Relaxed structures: TiC

In TiC, a fraction x of the C atoms was replaced by O. Every composition used one cell of 8 atoms with 4 of these sites, and the atoms and the lattice relaxed.

TiC (Fm-3m), relaxed in r2SCAN (VASP):
{"group": "Fm-3m", "cell": {"a": 4.333}, "sites": [["C", "4b", 0, 0, 0.5], ["Ti", "4a", 0, 0, 0]]}

TiC (Fm-3m), relaxed in LAK (VASP):
{"group": "Fm-3m", "cell": {"a": 4.362}, "sites": [["C", "4b", 0, 0, 0.5], ["Ti", "4a", 0, 0, 0]]}

TiC (Fm-3m), relaxed in MS0 (VASP):
{"group": "Fm-3m", "cell": {"a": 4.336}, "sites": [["C", "4b", 0, 0, 0.5], ["Ti", "4a", 0, 0, 0]]}

Ti4C3O (Pm-3m), relaxed in r2SCAN (VASP):
{"group": "Pm-3m", "cell": {"a": 4.31}, "sites": [["C", "3d", 0, 0, 0.5], ["O", "1b", 0.5, 0.5, 0.5], ["Ti", "1a", 0, 0, 0], ["Ti", "3c", 0, 0.5, 0.5]]}

Ti4C3O (Pm-3m), relaxed in PBEsol (VASP):
{"group": "Pm-3m", "cell": {"a": 4.273}, "sites": [["C", "3d", 0, 0, 0.5], ["O", "1b", 0.5, 0.5, 0.5], ["Ti", "1a", 0, 0, 0], ["Ti", "3c", 0, 0.5, 0.5]]}

Ti4C3O (Pm-3m), relaxed in WC (SIESTA):
{"group": "Pm-3m", "cell": {"a": 4.285}, "sites": [["C", "3d", 0, 0, 0.5], ["O", "1b", 0.5, 0.5, 0.5], ["Ti", "1a", 0, 0, 0], ["Ti", "3c", 0, 0.5, 0.5]]}

Ti2CO (P4/mmm), relaxed in r2SCAN (VASP):
{"group": "P4/mmm", "cell": {"a": 3.036, "c": 4.296}, "sites": [["C", "1b", 0, 0, 0.5], ["O", "1c", 0.5, 0.5, 0], ["Ti", "1a", 0, 0, 0], ["Ti", "1d", 0.5, 0.5, 0.5]]}

Ti2CO (P4/mmm), relaxed in PBEsol (VASP):
{"group": "P4/mmm", "cell": {"a": 3.01, "c": 4.261}, "sites": [["C", "1b", 0, 0, 0.5], ["O", "1c", 0.5, 0.5, 0], ["Ti", "1a", 0, 0, 0], ["Ti", "1d", 0.5, 0.5, 0.5]]}

Ti2CO (P4/mmm), relaxed in LAK (VASP):
{"group": "P4/mmm", "cell": {"a": 3.062, "c": 4.333}, "sites": [["C", "1b", 0, 0, 0.5], ["O", "1c", 0.5, 0.5, 0], ["Ti", "1a", 0, 0, 0], ["Ti", "1d", 0.5, 0.5, 0.5]]}

Ti2CO (P4/mmm), relaxed in MS0 (VASP):
{"group": "P4/mmm", "cell": {"a": 3.037, "c": 4.3}, "sites": [["C", "1b", 0, 0, 0.5], ["O", "1c", 0.5, 0.5, 0], ["Ti", "1a", 0, 0, 0], ["Ti", "1d", 0.5, 0.5, 0.5]]}

Ti2CO (P4/mmm), relaxed in WC (SIESTA):
{"group": "P4/mmm", "cell": {"a": 3.019, "c": 4.273}, "sites": [["C", "1b", 0, 0, 0.5], ["O", "1c", 0.5, 0.5, 0], ["Ti", "1a", 0, 0, 0], ["Ti", "1d", 0.5, 0.5, 0.5]]}

Ti4CO3 (Pm-3m), unstable to distortion according to a learned potential, relaxed in PBEsol (VASP):
{"group": "Pm-3m", "cell": {"a": 4.244}, "sites": [["C", "1b", 0.5, 0.5, 0.5], ["O", "3d", 0, 0, 0.5], ["Ti", "1a", 0, 0, 0], ["Ti", "3c", 0, 0.5, 0.5]]}

Ti4CO3 (Pm-3m), unstable to distortion according to a learned potential, relaxed in WC (SIESTA):
{"group": "Pm-3m", "cell": {"a": 4.256}, "sites": [["C", "1b", 0.5, 0.5, 0.5], ["O", "3d", 0, 0, 0.5], ["Ti", "1a", 0, 0, 0], ["Ti", "3c", 0, 0.5, 0.5]]}

TiO (Fm-3m), relaxed in MS0 (VASP):
{"group": "Fm-3m", "cell": {"a": 4.27}, "sites": [["O", "4b", 0, 0, 0.5], ["Ti", "4a", 0, 0, 0]]}

TiO (Fm-3m), relaxed in WC (SIESTA):
{"group": "Fm-3m", "cell": {"a": 4.242}, "sites": [["O", "4b", 0, 0, 0.5], ["Ti", "4a", 0, 0, 0]]}
